Mn4SiC2As (P-6m2)

This crystal was built from Cr4GeC2As (P-6m2) by replacing Cr by Mn, then replacing Ge by Si.

Structure relaxed by PBEsol in the program VASP. Relaxed separately: the hybrid HSE06 (our DFT code).

Computing times, on virtual CPUs of a shared AMD EPYC server
Method | k-points | One run
PBEsol (VASP) | 15×15×3 | not given
r2SCAN (our DFT code) | 15×15×3 | 78 s on 4 CPUs
HSEsol (our DFT code) | 12×12×3 | 66 s on 8 CPUs
HSE06 (our DFT code) | 12×12×3 | 59 s on 12 CPUs
PBEsol+DMFT (w2dynamics) | 20×20×4 | not given
One run is the wall time to compute the 8-atom cell from scratch, at fixed geometry with those k-points, plus any analysis of its bands, orbitals and charges, which differs between methods. DMFT's k-points and times are for primitive cells, which can have fewer atoms, and one run covers its bands and all the iterations of its loop.

The formation energy's elemental references include diamond-cubic C and antiferromagnetic fcc Mn. The anisotropy is the energy with the spins across an axis, as a mean over such directions, less that with them along it. Here that axis is the crystal's main axis of symmetry. It is the spin-orbit part alone, with no dipolar or shape energy, for a perfectly ordered crystal at 0 K, from the magnetic force theorem on a finer k-mesh than the one listed (in the first method, 25×25×6). In tests on 17 metals, PBEsol gave the measured sign for 16, but came within a factor of two for only 10. HSE06 tends to make a metal's bands too wide and its moments too large, so a GGA is often nearer to measurement. Bulk Mn4SiC2As was computed with parallel spins. At its relaxed geometry under PBEsol, the lower of two antiparallel starts ends about 15 meV per magnetic atom lower, so the moment, gap and stability given are not the ground state's.

{"space_group": "P-6m2 (No. 187)", "abc_angstrom": [2.927, 2.927, 11.318], "angles": [90, 90, 120], "sites": [["C", "2h", 0.3333, 0.6667, 0.2483], ["Mn", "2i", 0.6667, 0.3333, 0.3366], ["Mn", "2g", 0, 0, 0.1586], ["Si", "1e", 0.6667, 0.3333, 0], ["As", "1b", 0, 0, 0.5]]}

Property | Method and value
Formation energy (eV/atom) | PBEsol gives −0.168
Spin moment per atom (μB) | PBEsol gives 0.84, HSE06 gives 1.68
Volume per atom (Å³) | PBEsol gives 10.50
Magnetocrystalline anisotropy (positive for an easy axis), in meV/atom | PBEsol gives −0.006

It has no band gap in PBEsol, and the states at the Fermi level are mainly Mn d. It has none in HSEsol or HSE06 either. Dynamical mean-field theory (PBEsol+DMFT in w2dynamics; U = 6 eV and J = 0.76 eV on Mn d; a static U of 2 eV on As p) describes the paramagnet at 600 K. Such results depend on U and J, and some true Mott insulators stay metals. The paramagnet is a metal whose quasiparticles are damped, so its mass enhancement is rough. It has a mass enhancement of 2.8 and unscreened d moments of up to 1.2 μB.

At 0 K, PBEsol in our DFT code finds no imaginary vibration at the zone centre.